Relaxed structures: K4AuCuAs2

In K4AuCuAs2, a fraction x of the As atoms was replaced by P. Every composition used one cell of 8 atoms with 2 of these sites, and the atoms and the lattice relaxed.

K4AuCuAs2 (C2/m), relaxed in PBEsol (GPAW):
{"group": "C2/m", "cell": {"a": 7.582, "b": 9.923, "c": 5.903, "beta": 91.25}, "sites": [["As", "4i", 0.2476, 0.5, 0.7663], ["Au", "2c", 0, 0, 0.5], ["Cu", "2a", 0, 0, 0], ["K", "8j", 0.1484, 0.3286, 0.2529]]}

K4AuCuAs2 (C2/m), relaxed in AM05+U (VASP):
{"group": "C2/m", "cell": {"a": 7.631, "b": 10.023, "c": 5.967, "beta": 90.87}, "sites": [["As", "4i", 0.248, 0, 0.2343], ["Au", "2c", 0, 0, 0.5], ["Cu", "2a", 0, 0, 0], ["K", "8j", 0.1487, 0.3293, 0.2533]]}

K4AuCuAs2 (C2/m), relaxed in MS1 (VASP):
{"group": "C2/m", "cell": {"a": 7.66, "b": 10.115, "c": 6.016, "beta": 91.07}, "sites": [["As", "4i", 0.2456, 0, 0.2355], ["Au", "2c", 0, 0, 0.5], ["Cu", "2a", 0, 0, 0], ["K", "8j", 0.149, 0.3291, 0.2527]]}

K4AuCuAs2 (C2/m), relaxed in HSE06 (VASP):
{"group": "C2/m", "cell": {"a": 7.669, "b": 10.056, "c": 6.036, "beta": 90.95}, "sites": [["As", "4i", 0.2477, 0, 0.2357], ["Au", "2c", 0, 0, 0.5], ["Cu", "2a", 0, 0, 0], ["K", "8j", 0.1469, 0.3294, 0.2524]]}

K4AuCuAs2 (C2/m), relaxed in vdW-DF-C09 (SIESTA):
{"group": "C2/m", "cell": {"a": 7.598, "b": 9.81, "c": 5.834, "beta": 91.32}, "sites": [["As", "4i", 0.24, 0.5, 0.7672], ["Au", "2c", 0, 0, 0.5], ["Cu", "2a", 0, 0, 0], ["K", "8j", 0.1464, 0.3268, 0.2538]]}

K4AuCuAsP (Cm), relaxed in PBEsol (GPAW):
{"group": "Cm", "cell": {"a": 7.495, "b": 9.831, "c": 5.86, "beta": 91.2}, "sites": [["As", "2a", 0.2508, 0.5, 0.766], ["Au", "2a", 0.0055, 0, 0.4948], ["Cu", "2a", 0.0063, 0, 0.0027], ["K", "4b", 0.1437, 0.3277, 0.253], ["K", "4b", 0.3515, 0.1699, 0.7488], ["P", "2a", 0.247, 0, 0.2328]]}

K4AuCuAsP (Cm), relaxed in AM05+U (VASP):
{"group": "Cm", "cell": {"a": 7.536, "b": 9.927, "c": 5.921, "beta": 90.81}, "sites": [["As", "2a", 0.2561, 0.5, 0.7654], ["Au", "2a", 0.0053, 0, 0.4925], ["Cu", "2a", 0.0059, 0, 0.0052], ["K", "4b", 0.144, 0.3282, 0.2533], ["K", "4b", 0.3507, 0.1692, 0.7484], ["P", "2a", 0.2432, 0, 0.2336]]}

K4AuCuAsP (Cm), relaxed in MS1 (VASP):
{"group": "Cm", "cell": {"a": 7.586, "b": 10.012, "c": 5.969, "beta": 91.02}, "sites": [["As", "2a", 0.2591, 0.5, 0.7644], ["Au", "2a", 0.004, 0, 0.492], ["Cu", "2a", 0.0052, 0, 0.0057], ["K", "4b", 0.144, 0.3276, 0.2529], ["K", "4b", 0.3502, 0.169, 0.7486], ["P", "2a", 0.2431, 0, 0.235]]}

K4AuCuAsP (Cm), relaxed in vdW-DF-C09 (SIESTA):
{"group": "Cm", "cell": {"a": 7.5, "b": 9.742, "c": 5.8, "beta": 91.24}, "sites": [["As", "2a", 0.2431, 0.5, 0.767], ["Au", "2a", 0.0061, 0, 0.4959], ["Cu", "2a", 0.007, 0, 0.001], ["K", "4b", 0.1425, 0.3265, 0.254], ["K", "4b", 0.353, 0.1718, 0.7479], ["P", "2a", 0.253, 0, 0.2324]]}

K4AuCuP2 (C2/m), relaxed in PBEsol (GPAW):
{"group": "C2/m", "cell": {"a": 7.407, "b": 9.736, "c": 5.809, "beta": 91.15}, "sites": [["Au", "2c", 0, 0, 0.5], ["Cu", "2a", 0, 0, 0], ["K", "8j", 0.1441, 0.3292, 0.2515], ["P", "4i", 0.244, 0, 0.2331]]}

K4AuCuP2 (C2/m), relaxed in AM05+U (VASP):
{"group": "C2/m", "cell": {"a": 7.451, "b": 9.828, "c": 5.856, "beta": 90.76}, "sites": [["Au", "2c", 0, 0, 0.5], ["Cu", "2a", 0, 0, 0], ["K", "8j", 0.1446, 0.3297, 0.2517], ["P", "4i", 0.2395, 0, 0.2339]]}

K4AuCuP2 (C2/m), relaxed in HSE06 (VASP):
{"group": "C2/m", "cell": {"a": 7.484, "b": 9.871, "c": 5.935, "beta": 90.82}, "sites": [["Au", "2c", 0, 0, 0.5], ["Cu", "2a", 0, 0, 0], ["K", "8j", 0.143, 0.3297, 0.2511], ["P", "4i", 0.2397, 0, 0.2353]]}
